Monoclinic Ga4AsPSb2 from first principles

Ga4AsPSb2 was derived from Ga2PSb (C2/m; itself made from GaSb by substitution) by making a 1 + 1 superlattice of P and As (001) planes ({0001} on the underlying hexagonal axes).

The geometry is from PBEsol (VASP, 450 eV cutoff) under symmetry constraints. Single-point runs followed with the hybrid HSE06 (VASP). Values from the machine-learned potential MACE-MPA-0 follow a separate relaxation.

Computing times, on virtual CPUs of a shared Intel Xeon server
Method | k-points | One run
PBEsol (VASP) | 12×12×3 | 2.1 min on 4 CPUs
r2SCAN (VASP) | 12×12×3 | 8.5 min on 2 CPUs
r2SCAN-L (VASP) | 12×12×3 | 4.2 min on 2 CPUs
HSE06 (VASP) | 12×12×4 | 3.1 h on 16 CPUs
MACE-MPA-0 | n/a | under 1 s on 1 CPU
One run is the wall time to compute the 8-atom cell from scratch, at fixed geometry with those k-points, plus any analysis of its bands, orbitals and charges, which differs between methods. HSE06 (VASP) takes its exact exchange from every second k-point along each axis.

The relaxed crystal lies within 0.1 Å of the higher symmetry R-3m. In a test of crystals so near a higher symmetry, about one in twenty had stopped over 1 meV per atom short of its minimum. The formation energy's elemental references include orthorhombic P. HSE06 tends to make a metal's bands too wide and its moments too large, so a GGA is often nearer to measurement. The density of states is a broadened average over interpolated bands, and can be 20% or more from the value at the Fermi level itself.

Method | Formation energy (eV/atom) | Volume per atom (Å³) | Bulk modulus (GPa) | Density of states within 0.4 eV of E_F (states/eV per atom)
PBEsol | −0.026 | 20.27 | n/a | 0.43
HSE06 | n/a | n/a | n/a | 0.35
MACE-MPA-0 | −0.017 | 20.87 | 54 | n/a

It has no band gap in PBEsol. It has none in HSE06 either.

At 0 K, MACE-MPA-0 finds a vibration that is very soft or unstable.

The crystal is monoclinic (C2/m). Its primitive cell in extended XYZ format, in Å:
8
Lattice="1.8373 -3.2489 0.0201 -3.7323 0.0276 -0.0201 -1.7439 1.0259 -13.4394" pbc="T T T"
As -0.948 -1.611 0
P -0.872 0.513 -6.72
Ga -2.74 -0.556 -8.078
Ga 0.919 -2.709 -1.475
Ga -4.558 0.513 -11.964
Ga -0.899 -1.639 -5.361
Sb -0.864 -1.66 -10.042
Sb -2.775 -0.536 -3.398